Relaxed structures: Y2O3

Hydrostatic pressure was applied to Y2O3. The atoms and the lattice relaxed at each pressure.

Y2O3 (C2/m), relaxed in MS1 (VASP):
{"group": "C2/m", "cell": {"a": 14.022, "b": 3.494, "c": 8.633, "beta": 100.45}, "sites": [["O", "2a", 0, 0, 0], ["O", "4i", 0.0295, 0, 0.6574], ["O", "4i", 0.1275, 0.5, 0.2819], ["O", "4i", 0.1746, 0.5, 0.9695], ["O", "4i", 0.2066, 0.5, 0.6229], ["Y", "4i", 0.0325, 0.5, 0.8136], ["Y", "4i", 0.1353, 0, 0.4885], ["Y", "4i", 0.1911, 0, 0.1371]]}

Y2O3 (C2/m), at 5 GPa, relaxed in r2SCAN (VASP):
{"group": "C2/m", "cell": {"a": 13.735, "b": 3.466, "c": 8.532, "beta": 99.85}, "sites": [["O", "2a", 0, 0, 0], ["O", "4i", 0.0282, 0, 0.656], ["O", "4i", 0.1283, 0.5, 0.2839], ["O", "4i", 0.1747, 0.5, 0.9703], ["O", "4i", 0.2052, 0.5, 0.6256], ["Y", "4i", 0.0339, 0.5, 0.8124], ["Y", "4i", 0.1353, 0, 0.4871], ["Y", "4i", 0.1896, 0, 0.1371]]}

Y2O3 (C2/m), at 5 GPa, relaxed in PBEsol (VASP):
{"group": "C2/m", "cell": {"a": 13.61, "b": 3.447, "c": 8.474, "beta": 99.78}, "sites": [["O", "2a", 0, 0, 0], ["O", "4i", 0.0275, 0, 0.6557], ["O", "4i", 0.1289, 0.5, 0.2845], ["O", "4i", 0.1748, 0.5, 0.9708], ["O", "4i", 0.2048, 0.5, 0.6262], ["Y", "4i", 0.0339, 0.5, 0.8121], ["Y", "4i", 0.1353, 0, 0.4869], ["Y", "4i", 0.1894, 0, 0.137]]}

Y2O3 (C2/m), at 10 GPa, relaxed in r2SCAN (VASP):
{"group": "C2/m", "cell": {"a": 13.523, "b": 3.448, "c": 8.457, "beta": 99.46}, "sites": [["O", "2a", 0, 0, 0], ["O", "4i", 0.0271, 0, 0.6553], ["O", "4i", 0.1292, 0.5, 0.2859], ["O", "4i", 0.1747, 0.5, 0.9712], ["O", "4i", 0.2034, 0.5, 0.6284], ["Y", "4i", 0.035, 0.5, 0.8112], ["Y", "4i", 0.1355, 0, 0.4869], ["Y", "4i", 0.1886, 0, 0.1369]]}

Y2O3 (C2/m), at 10 GPa, relaxed in PBEsol (VASP):
{"group": "C2/m", "cell": {"a": 13.388, "b": 3.432, "c": 8.399, "beta": 99.34}, "sites": [["O", "2a", 0, 0, 0], ["O", "4i", 0.0263, 0, 0.655], ["O", "4i", 0.1298, 0.5, 0.2868], ["O", "4i", 0.1748, 0.5, 0.9719], ["O", "4i", 0.2026, 0.5, 0.6294], ["Y", "4i", 0.0351, 0.5, 0.8107], ["Y", "4i", 0.1355, 0, 0.4869], ["Y", "4i", 0.1883, 0, 0.1368]]}

Y2O3 (C2/m), at 20 GPa, relaxed in r2SCAN (VASP):
{"group": "C2/m", "cell": {"a": 13.061, "b": 3.437, "c": 8.316, "beta": 98.51}, "sites": [["O", "2a", 0, 0, 0], ["O", "4i", 0.0238, 0, 0.6545], ["O", "4i", 0.1323, 0.5, 0.2923], ["O", "4i", 0.1746, 0.5, 0.9747], ["O", "4i", 0.1973, 0.5, 0.6365], ["Y", "4i", 0.0372, 0.5, 0.8079], ["Y", "4i", 0.1365, 0, 0.4884], ["Y", "4i", 0.1862, 0, 0.1366]]}

Y2O3 (C2/m), at 20 GPa, relaxed in PBEsol (VASP):
{"group": "C2/m", "cell": {"a": 12.829, "b": 3.442, "c": 8.245, "beta": 98.32}, "sites": [["O", "2a", 0, 0, 0], ["O", "4i", 0.0214, 0, 0.6547], ["O", "4i", 0.1353, 0.5, 0.2971], ["O", "4i", 0.1743, 0.5, 0.9776], ["O", "4i", 0.1929, 0.5, 0.6416], ["Y", "4i", 0.0373, 0.5, 0.8064], ["Y", "4i", 0.1372, 0, 0.491], ["Y", "4i", 0.1856, 0, 0.1366]]}

Y2O3 (C2/m), at 20 GPa, relaxed in MS1 (VASP):
{"group": "C2/m", "cell": {"a": 13.141, "b": 3.432, "c": 8.331, "beta": 98.88}, "sites": [["O", "2a", 0, 0, 0], ["O", "4i", 0.0245, 0, 0.6547], ["O", "4i", 0.1318, 0.5, 0.2908], ["O", "4i", 0.1746, 0.5, 0.9737], ["O", "4i", 0.1984, 0.5, 0.6348], ["Y", "4i", 0.0367, 0.5, 0.8084], ["Y", "4i", 0.1361, 0, 0.4885], ["Y", "4i", 0.1869, 0, 0.1366]]}
